Relaxed structures: Ba2WO5

In Ba2WO5, one Ba atom in 8 (site 1 of 2) was replaced by Rb, Sr or Cs. All runs used one cell of 32 atoms, in which the atoms and the lattice relaxed.

Ba2WO5 (Pnma), relaxed in r2SCAN+rVV10:
{"group": "Pnma", "cell": {"a": 7.365, "b": 5.709, "c": 11.483}, "sites": [["Ba", "4c", 0.0209, 0.25, 0.2148], ["Ba", "4c", 0.1757, 0.75, 0.4158], ["O", "4a", 0, 0, 0], ["O", "4c", 0.0243, 0.75, 0.1953], ["O", "4c", 0.2224, 0.25, 0.41], ["O", "8d", 0.176, 0.0092, 0.6157], ["W", "4c", 0.1781, 0.75, 0.0665]]}

Rb substituting for Ba (site 1 of 2) in Ba2WO5 (Pnma), 1 in 8, spin-polarized, relaxed in r2SCAN:
32
Lattice="0 -5.7638 0 -7.3934 0 0.0107 0.016 0 -11.6347" pbc="T T T"
O -0.002 -2.871 -11.592
O -0.002 -0.011 -11.592
W -1.359 -4.323 -10.858
Ba -5.044 -4.323 -10.615
O -5.388 -1.441 -10.516
O -2.429 -5.703 -10.309
O -2.429 -2.942 -10.309
O -0.21 -4.323 -9.376
Ba -0.203 -1.441 -9.16
Ba -3.888 -1.441 -8.321
O -3.847 -4.323 -8.052
O -6.074 -5.701 -7.166
O -6.074 -2.944 -7.166
O -1.688 -1.441 -6.904
Ba -1.296 -4.323 -6.804
W -5.023 -4.323 -6.577
O -3.672 -2.877 -5.864
O -3.672 -0.005 -5.864
W -2.294 -1.441 -5.059
O -5.723 -4.323 -4.816
Ba -6.018 -1.441 -4.801
O -1.198 -2.797 -4.557
O -1.198 -0.085 -4.557
O -3.467 -1.441 -3.643
Rb -3.488 -4.323 -3.265
Ba -7.189 -4.323 -2.466
O -7.208 -1.441 -2.216
O -5.012 -2.806 -1.234
O -5.012 -0.076 -1.234
O -1.964 -4.323 -1.017
Ba -2.458 -1.441 -1.017
W -6.1 -1.441 -0.706

Rb substituting for Ba (site 1 of 2) in Ba2WO5 (Pnma), 1 in 8, spin-polarized, relaxed in PBEsol:
32
Lattice="0 -5.7158 0 -7.3269 0 0.0284 0.0439 0 -11.5503" pbc="T T T"
O 0.027 -2.85 -11.499
O 0.027 -0.007 -11.499
W -1.332 -4.287 -10.779
Ba -4.981 -4.287 -10.507
O -5.317 -1.429 -10.401
O -2.407 -5.669 -10.242
O -2.407 -2.905 -10.242
O -0.186 -4.287 -9.29
Ba -0.187 -1.429 -9.076
Ba -3.836 -1.429 -8.228
O -3.797 -4.287 -8.016
O -6.014 -5.668 -7.107
O -6.014 -2.906 -7.107
O -1.637 -1.429 -6.864
Ba -1.275 -4.287 -6.735
W -4.952 -4.287 -6.518
O -3.617 -2.851 -5.817
O -3.617 -0.007 -5.817
W -2.267 -1.429 -5.018
O -5.672 -4.287 -4.758
Ba -5.951 -1.429 -4.78
O -1.154 -2.785 -4.518
O -1.154 -0.073 -4.518
O -3.427 -1.429 -3.583
Rb -3.446 -4.287 -3.249
Ba -7.112 -4.287 -2.451
O -7.158 -1.429 -2.181
O -4.944 -2.797 -1.203
O -4.944 -0.061 -1.203
O -1.936 -4.287 -1.034
Ba -2.436 -1.429 -1.011
W -6.035 -1.429 -0.68

Rb substituting for Ba (site 1 of 2) in Ba2WO5 (Pnma), 1 in 8, spin-polarized, relaxed in r2SCAN+rVV10:
32
Lattice="0 -5.7332 0 -7.3417 0 0.0059 0.0084 0 -11.5807" pbc="T T T"
O -0.012 -2.857 -11.54
O -0.012 -0.009 -11.54
W -1.351 -4.3 -10.799
Ba -5.003 -4.3 -10.585
O -5.331 -1.433 -10.491
O -2.417 -5.68 -10.236
O -2.417 -2.92 -10.236
O -0.191 -4.3 -9.321
Ba -0.194 -1.433 -9.114
Ba -3.859 -1.433 -8.297
O -3.814 -4.3 -8.02
O -6.044 -5.678 -7.141
O -6.044 -2.921 -7.141
O -1.666 -1.433 -6.87
Ba -1.283 -4.3 -6.782
W -4.997 -4.3 -6.553
O -3.648 -2.862 -5.833
O -3.648 -0.005 -5.833
W -2.277 -1.433 -5.028
O -5.697 -4.3 -4.794
Ba -5.98 -1.433 -4.766
O -1.184 -2.791 -4.526
O -1.184 -0.076 -4.526
O -3.455 -1.433 -3.615
Rb -3.467 -4.3 -3.25
Ba -7.159 -4.3 -2.467
O -7.187 -1.433 -2.222
O -4.982 -2.799 -1.265
O -4.982 -0.068 -1.265
O -1.986 -4.3 -0.999
Ba -2.449 -1.433 -1.006
W -6.064 -1.433 -0.723

Sr substituting for Ba (site 1 of 2) in Ba2WO5 (Pnma), 1 in 8, relaxed in r2SCAN:
32
Lattice="0 -5.7202 0 -7.4146 0 0.0104 0.0163 0 -11.4129" pbc="T T T"
W -1.304 -4.29 -10.692
Ba -4.985 -4.29 -10.476
O -5.357 -1.43 -10.391
O -2.383 -5.663 -10.121
O -2.383 -2.917 -10.121
O -0.2 -4.29 -9.188
Ba -0.15 -1.43 -8.972
Ba -3.849 -1.43 -8.146
O -3.904 -4.29 -7.921
O -6.104 -5.659 -6.963
O -6.104 -2.922 -6.963
Ba -1.309 -4.29 -6.653
O -1.646 -1.43 -6.712
W -5.011 -4.29 -6.422
O -3.687 -5.718 -5.684
O -3.687 -2.863 -5.684
W -2.385 -1.43 -4.916
Ba -6.059 -1.43 -4.694
O -5.656 -4.29 -4.587
O -1.334 -2.818 -4.34
O -1.334 -0.042 -4.34
O -3.534 -1.43 -3.452
Sr -3.544 -4.29 -3.276
Ba -7.264 -4.29 -2.457
O -7.228 -1.43 -2.234
O -5.012 -2.806 -1.358
O -5.012 -0.054 -1.358
O -2.092 -4.29 -1.087
Ba -2.383 -1.43 -0.999
W -6.075 -1.43 -0.781
O 0 -5.71 -0.025
O 0 -2.871 -0.025

Sr substituting for Ba (site 1 of 2) in Ba2WO5 (Pnma), 1 in 8, relaxed in PBEsol:
32
Lattice="0 -5.6777 0 -7.3555 0 0.0117 0.0184 0 -11.322" pbc="T T T"
W -1.299 -4.258 -10.606
Ba -4.947 -4.258 -10.394
O -5.312 -1.419 -10.287
O -2.382 -5.634 -10.038
O -2.382 -2.882 -10.038
O -0.194 -4.258 -9.099
Ba -0.155 -1.419 -8.902
Ba -3.827 -1.419 -8.074
O -3.875 -4.258 -7.874
O -6.077 -5.63 -6.903
O -6.077 -2.886 -6.903
O -1.633 -1.419 -6.683
Ba -1.304 -4.258 -6.601
W -4.979 -4.258 -6.369
O -3.656 -5.676 -5.639
O -3.656 -2.84 -5.639
W -2.354 -1.419 -4.881
Ba -5.999 -1.419 -4.654
O -5.61 -4.258 -4.53
O -1.295 -2.81 -4.315
O -1.295 -0.029 -4.315
O -3.499 -1.419 -3.408
Sr -3.511 -4.258 -3.245
Ba -7.2 -4.258 -2.433
O -7.177 -1.419 -2.229
O -4.955 -2.798 -1.347
O -4.955 -0.041 -1.347
O -2.076 -4.258 -1.094
Ba -2.358 -1.419 -0.985
W -6.022 -1.419 -0.772
O 0.001 -5.669 -0.024
O 0.001 -2.848 -0.024

Sr substituting for Ba (site 1 of 2) in Ba2WO5 (Pnma), 1 in 8, relaxed in r2SCAN+rVV10:
32
Lattice="0 -5.6932 0 -7.3588 0 0.0071 0.0112 0 -11.3644" pbc="T T T"
W -1.296 -4.27 -10.637
Ba -4.942 -4.27 -10.434
O -5.299 -1.423 -10.36
O -2.371 -5.643 -10.061
O -2.371 -2.897 -10.061
O -0.182 -4.27 -9.143
Ba -0.143 -1.423 -8.927
Ba -3.816 -1.423 -8.118
O -3.86 -4.27 -7.897
O -6.067 -5.638 -6.955
O -6.067 -2.901 -6.955
O -1.616 -1.423 -6.674
Ba -1.294 -4.27 -6.624
W -4.978 -4.27 -6.407
O -3.664 -5.691 -5.662
O -3.664 -2.849 -5.662
W -2.374 -1.423 -4.886
Ba -6.037 -1.423 -4.683
O -5.637 -4.27 -4.58
O -1.327 -2.811 -4.304
O -1.327 -0.035 -4.304
O -3.532 -1.423 -3.433
Sr -3.531 -4.27 -3.251
Ba -7.215 -4.27 -2.452
O -7.19 -1.423 -2.233
O -4.967 -2.8 -1.374
O -4.967 -0.046 -1.374
O -2.094 -4.27 -1.072
Ba -2.372 -1.423 -0.993
W -6.025 -1.423 -0.79
O -7.354 -5.683 -0.018
O -7.354 -2.856 -0.018

Sr substituting for Ba (site 1 of 2) in Ba2WO5 (Pnma), 1 in 8, relaxed in HSE06:
32
Lattice="0 -5.7185 0 -7.4406 0 0.0157 0.0245 0 -11.3953" pbc="T T T"
W -1.311 -4.289 -10.688
Ba -5.023 -4.289 -10.448
O -5.406 -1.43 -10.346
O -2.387 -5.655 -10.133
O -2.387 -2.923 -10.133
O -0.226 -4.289 -9.181
Ba -0.164 -1.43 -8.971
Ba -3.872 -1.43 -8.121
O -3.938 -4.289 -7.898
O -6.114 -5.651 -6.921
O -6.114 -2.927 -6.921
O -1.676 -1.43 -6.719
Ba -1.327 -4.289 -6.648
W -5.026 -4.289 -6.397
O -3.692 -5.716 -5.672
O -3.692 -2.862 -5.672
W -2.378 -1.43 -4.921
Ba -6.036 -1.43 -4.671
O -5.641 -4.289 -4.56
O -1.33 -2.81 -4.36
O -1.33 -0.049 -4.36
O -3.51 -1.43 -3.451
Sr -3.531 -4.289 -3.29
Ba -7.274 -4.289 -2.442
O -7.228 -1.43 -2.22
O -5.037 -2.798 -1.318
O -5.037 -0.062 -1.318
O -2.069 -4.289 -1.104
Ba -2.372 -1.43 -1.003
W -6.099 -1.43 -0.759
O -0.006 -5.708 -0.024
O -0.006 -2.869 -0.024

Cs substituting for Ba (site 1 of 2) in Ba2WO5 (Pnma), 1 in 8, spin-polarized, relaxed in r2SCAN:
32
Lattice="0 -5.7857 0 -7.402 0 -0.0094 -0.016 0 -11.7834" pbc="T T T"
O -0.033 -2.87 -11.707
O -0.033 -0.022 -11.707
W -1.387 -4.339 -10.969
Ba -5.09 -4.339 -10.738
O -5.423 -1.446 -10.634
O -2.462 -5.721 -10.435
O -2.462 -2.958 -10.435
O -0.237 -4.339 -9.491
Ba -0.23 -1.446 -9.281
Ba -3.927 -1.446 -8.451
O -3.867 -4.339 -8.16
O -6.103 -5.722 -7.301
O -6.103 -2.957 -7.301
O -1.726 -1.446 -7.035
Ba -1.32 -4.339 -6.92
W -5.069 -4.339 -6.698
O -3.703 -2.892 -5.986
O -3.703 -0.001 -5.986
W -2.3 -1.446 -5.188
O -5.792 -4.339 -4.956
Ba -6.062 -1.446 -4.914
O -1.198 -2.794 -4.687
O -1.198 -0.099 -4.687
O -3.485 -1.446 -3.781
Cs -3.484 -4.339 -3.293
Ba -7.166 -4.339 -2.457
O -7.191 -1.446 -2.233
O -5.018 -2.811 -1.188
O -5.018 -0.082 -1.188
O -1.919 -4.339 -0.984
Ba -2.468 -1.446 -0.983
W -6.126 -1.446 -0.682

Cs substituting for Ba (site 1 of 2) in Ba2WO5 (Pnma), 1 in 8, spin-polarized, relaxed in PBEsol:
32
Lattice="0 -5.7326 0 -7.3303 0 0.0248 0.0383 0 -11.6794" pbc="T T T"
O 0.027 -2.851 -11.588
O 0.027 -0.015 -11.588
W -1.339 -4.299 -10.873
Ba -5.004 -4.299 -10.587
O -5.335 -1.433 -10.483
O -2.424 -5.683 -10.369
O -2.424 -2.916 -10.369
O -0.209 -4.299 -9.381
Ba -0.196 -1.433 -9.169
Ba -3.839 -1.433 -8.327
O -3.79 -4.299 -8.118
O -6.009 -5.686 -7.235
O -6.009 -2.913 -7.235
O -1.638 -1.433 -6.954
Ba -1.271 -4.299 -6.809
W -4.959 -4.299 -6.626
O -3.63 -2.863 -5.917
O -3.63 -0.003 -5.917
W -2.269 -1.433 -5.113
O -5.738 -4.299 -4.893
Ba -5.978 -1.433 -4.904
O -1.153 -2.783 -4.602
O -1.153 -0.084 -4.602
O -3.442 -1.433 -3.69
Cs -3.457 -4.299 -3.261
Ba -7.087 -4.299 -2.464
O -7.139 -1.433 -2.17
O -4.939 -2.799 -1.139
O -4.939 -0.068 -1.139
O -1.867 -4.299 -1.016
Ba -2.44 -1.433 -0.994
W -6.048 -1.433 -0.645

Cs substituting for Ba (site 1 of 2) in Ba2WO5 (Pnma), 1 in 8, spin-polarized, relaxed in r2SCAN+rVV10:
32
Lattice="0 -5.754 0 -7.3486 0 0.0002 -0.0008 0 -11.7083" pbc="T T T"
O -0.022 -2.857 -11.634
O -0.022 -0.02 -11.634
W -1.367 -4.316 -10.893
Ba -5.034 -4.316 -10.661
O -5.356 -1.439 -10.569
O -2.441 -5.697 -10.355
O -2.441 -2.934 -10.355
O -0.214 -4.316 -9.417
Ba -0.209 -1.439 -9.211
Ba -3.87 -1.439 -8.397
O -3.809 -4.316 -8.114
O -6.046 -5.699 -7.268
O -6.046 -2.932 -7.268
O -1.675 -1.439 -6.968
Ba -1.286 -4.316 -6.864
W -5.017 -4.316 -6.657
O -3.664 -2.876 -5.935
O -3.664 -0.001 -5.935
W -2.274 -1.439 -5.131
O -5.77 -4.316 -4.927
Ba -6.009 -1.439 -4.875
O -1.176 -2.788 -4.622
O -1.176 -0.089 -4.622
O -3.463 -1.439 -3.727
Cs -3.473 -4.316 -3.27
Ba -7.134 -4.316 -2.464
O -7.163 -1.439 -2.223
O -4.98 -2.803 -1.196
O -4.98 -0.074 -1.196
O -1.927 -4.316 -0.977
Ba -2.453 -1.439 -0.987
W -6.082 -1.439 -0.685
